Crystal record: Ba3Bi2S7 (I4/mmm)

This crystal was derived from Ba3Bi2O7 (I4/mmm) by replacing O by S.

The geometry is from r2SCAN (VASP, 520 eV cutoff) under symmetry constraints. Values from PBEsol (VASP) and the machine-learned potential MACE-MPA-0 follow a separate relaxation.

Computing times, on virtual CPUs of a shared Intel Xeon server
Method | k-points | One run
r2SCAN (VASP) | 7×7×7 | 3.1 min on 12 CPUs
PBEsol (VASP) | 7×7×7 | 3.2 min on 8 CPUs
mBEEF (VASP) | 7×7×7 | 5.7 min on 6 CPUs
MACE-MPA-0 | n/a | under 1 s on 1 CPU
One run is the wall time to compute the 12-atom cell from scratch, at fixed geometry with those k-points, plus any analysis of its bands, orbitals and charges, which differs between methods.

A machine-learned potential finds that this structure, once disturbed, distorts and gains at least 86 meV per atom. The formation energy's elemental references include the S8 molecule. The density of states is a broadened average over interpolated bands, and can be 20% or more from the value at the Fermi level itself.

The crystal is tetragonal (I4/mmm). Its primitive cell in POSCAR format:
Ba3Bi2S7
1.0
0 -5.2002 0
-5.2002 0 0
2.6001 -2.6001 -13.0004
S Ba Bi
7 3 2
Direct
0.5 0.5 0
0.2959 0.7041 0.4082
0.7041 0.2959 0.5918
0.5945 0.9055 0.8111
0.4055 0.0945 0.1889
0.0945 0.4055 0.8111
0.9055 0.5945 0.1889
0 0 0
0.1781 0.8219 0.6438
0.8219 0.1781 0.3562
0.3953 0.6047 0.2095
0.6047 0.3953 0.7905

Method | Formation energy (eV/atom) | Volume per atom (Å³) | Bulk modulus (GPa) | Density of states within 0.4 eV of E_F (states/eV per atom)
r2SCAN | −1.249 | 29.30 | n/a | 0.38
PBEsol | −1.081 | 28.35 | n/a | 0.41
MACE-MPA-0 | −1.066 | 30.42 | 36 | n/a

It has no band gap in r2SCAN, and the states at the Fermi level are mainly S p.

At 0 K, MACE-MPA-0 finds it unstable, with imaginary vibration at the zone centre (down to 63i cm⁻¹).